Relaxed structures: Hf2ZrTiO8

One point defect at a time was put into Hf2ZrTiO8: O vacancy (3-fold site); O vacancy (4-fold site); Hf vacancy. The perfect cell has 24 atoms. Its lattice was held, and the atoms relaxed.

A neutral O vacancy (3-fold site) in Hf2ZrTiO8 (I-42m), 24-atom cell, relaxed in r2SCAN (VASP):
23
Lattice="0 -5.2062 -3.5424 0 -5.2062 3.5424 -7.0847 0 0" pbc="T T T"
O -3.52 -6.925 -2.068
O -7.058 -4.184 -1.929
Hf -1.717 -7.774 -1.768
Hf -5.291 -7.854 -1.707
O -3.75 -4.295 -1.662
O -7.056 -6.81 -1.481
Ti -7.01 -10.343 0
O -2.036 -8.759 0
O -5.069 -6.272 0
O -1.972 -6.146 0
Zr -7.059 -5.181 0
Ti -3.554 -5.16 0
O -1.632 -3.608 0
O -5.616 -3.527 0
O -1.54 -0.969 0
O -5.461 -0.87 0
Zr -3.501 -0.059 0
O -7.056 -6.81 1.481
Hf -5.291 -7.854 1.707
O -3.75 -4.295 1.662
Hf -1.717 -7.774 1.768
O -7.058 -4.184 1.929
O -3.52 -6.925 2.068

A neutral O vacancy (3-fold site) in Hf2ZrTiO8 (I-42m), 24-atom cell, relaxed in PBEsol (VASP):
23
Lattice="0 -5.1687 -3.5325 0 -5.1687 3.5325 -7.0649 0 0" pbc="T T T"
O -3.509 -6.867 -2.065
O -7.036 -4.136 -1.928
Hf -1.708 -7.718 -1.762
Hf -5.278 -7.794 -1.701
O -3.746 -4.259 -1.657
O -7.036 -6.738 -1.481
Ti -6.991 -10.271 0
O -2.029 -8.715 0
O -5.053 -6.249 0
O -1.968 -6.122 0
Zr -7.041 -5.136 0
Ti -3.543 -5.127 0
O -1.632 -3.602 0
O -5.603 -3.511 0
O -1.535 -0.979 0
O -5.445 -0.87 0
Zr -3.487 -0.059 0
O -7.036 -6.738 1.481
Hf -5.278 -7.794 1.701
O -3.746 -4.259 1.657
Hf -1.708 -7.718 1.762
O -7.036 -4.136 1.928
O -3.509 -6.867 2.065
